Relaxed structures: Ta2Ni

Films of Ta2Ni with (101) faces were cut to different thicknesses. Each has the bulk's composition, and bare surfaces. The in-plane lattice was held at the bulk's, and all atoms relaxed.

Ta2Ni (I4/mcm), relaxed in PBE (VASP):
{"group": "I4/mcm", "cell": {"a": 6.231, "c": 4.863}, "sites": [["Ni", "4a", 0, 0, 0.25], ["Ta", "8h", 0.1587, 0.3413, 0]]}

The (101) surface of Ta2Ni (I4/mcm), 3.8 Å film, relaxed in PBE (VASP):
6
Lattice="5.0325 -0.0002 0 -1.1747 4.8935 0 0 0 15.6171" pbc="T T F"
Ta 3.111 2.719 6.714
Ni 4.42 0.45 6.803
Ta 0.738 4.629 7.394
Ta 0.771 2.116 8.223
Ni 3.296 1.401 8.814
Ta 3.43 4.026 8.903

The (101) surface of Ta2Ni (I4/mcm), 5.8 Å film, relaxed in PBE (VASP):
9
Lattice="5.0325 -0.0002 0 -1.1747 4.8935 0 0 0 17.5339" pbc="T T F"
Ta 3.368 2.725 6.701
Ni 4.419 0.38 6.792
Ta 0.736 4.595 7.307
Ta 0.767 2.113 8.415
Ni 3.261 1.377 8.767
Ta 3.384 4.017 9.119
Ta 0.773 4.566 10.227
Ni 2.022 2.27 10.742
Ta 4.548 1.795 10.833

The (101) surface of Ta2Ni (I4/mcm), 7.7 Å film, relaxed in PBE (VASP):
12
Lattice="5.0325 -0.0002 0 -1.1747 4.8935 0 0 0 19.4507" pbc="T T F"
Ta 3.171 2.648 6.711
Ni 4.452 0.387 6.799
Ta 0.742 4.607 7.299
Ta 0.738 2.115 8.423
Ni 3.254 1.371 8.777
Ta 3.388 4.022 9.092
Ta 0.804 4.575 10.358
Ni 2.113 2.333 10.674
Ta 4.629 1.588 11.028
Ta 3.45 3.99 12.152
Ta 2.196 1.056 12.74
Ni 0.915 3.317 12.652

The (101) surface of Ta2Ni (I4/mcm), 9.6 Å film, relaxed in PBE (VASP):
15
Lattice="5.0325 -0.0002 0 -1.1747 4.8935 0 0 0 21.3676" pbc="T T F"
Ta 3.2 2.676 6.704
Ni 4.447 0.4 6.796
Ta 0.742 4.616 7.315
Ta 0.754 2.141 8.427
Ni 3.28 1.385 8.773
Ta 3.409 4.017 9.095
Ta 0.829 4.608 10.327
Ni 2.114 2.337 10.684
Ta 4.622 1.618 11.041
Ta 3.445 3.989 12.272
Ni 0.915 3.249 12.595
Ta 2.24 0.969 12.94
Ta 4.65 1.535 14.053
Ni -0.315 4.154 14.571
Ta 2.19 3.472 14.664
